Li2HgHF6 (C2/m)

The starting structure is a calculated one from the Alexandria database (agm004977195).

Method
Our DFT code relaxed the cell in r2SCAN, with our DFT code's soft PAW datasets, plane waves to 500 eV, Gaussian smearing of 0.1 eV. A copy was also relaxed with PBEsol (our DFT code) and the machine-learned potential PET-MAD-S 1.6.

Computing times, on virtual CPUs of a shared AMD EPYC server
Method | k-points | One run
r2SCAN (our DFT code) | 7×7×7 | 61 s on 1 CPU
r2SCAN (VASP) | 7×7×7 | not given
PBEsol (our DFT code) | 7×7×7 | 36 s on 1 CPU
r2SCAN+SOC (our DFT code) | 7×7×7 | 1.8 min on 1 CPU
HSE06 (our DFT code) | 7×7×7 | 87 s on 4 CPUs
HSE03+SOC (our DFT code) | 7×7×7 | 2.2 min on 16 CPUs
PET-MAD-S 1.6 | n/a | under 1 s on 1 CPU
One run is the wall time to compute the 10-atom cell from scratch, at fixed geometry with those k-points, plus any analysis of its bands, orbitals and charges, which differs between methods.

The density of states is a broadened average over interpolated bands, and can be 20% or more from the value at the Fermi level itself.

Structure
The crystal is monoclinic, C2/m (No. 12), with a = 5.583 Å, b = 8.557 Å, c = 4.503 Å, β = 96.1°. Its sites are H 2d (0, 1/2, 1/2); Li 4g (0, 0.331, 0); F 4i (0.401, 0, 0.267), 8j (0.337, 0.330, 0.221); Hg 2c (0, 0, 1/2).

Properties
Property | r2SCAN | PBEsol | PET-MAD-S 1.6
Formation energy (eV/atom) | −2.114 | −1.985 | −2.132
Volume per atom (Å³) | 10.69 | 10.85 | 10.74
Bulk modulus (GPa) | n/a | 49 | 51
Density of states at E_F (states/eV per atom) | 0.31 | 0.31 | n/a
Shear modulus (GPa) | n/a | 23 | 23
Debye temperature from elasticity (K) | n/a | 319 | 323
Highest phonon at Γ (cm⁻¹) | n/a | 1614 | 1461

It has no band gap in r2SCAN, and the states at the Fermi level are mainly F p and Hg d. It has none in HSE06 or HSE03+SOC either.

Stability
At 0 K, PBEsol finds no imaginary vibration at the zone centre.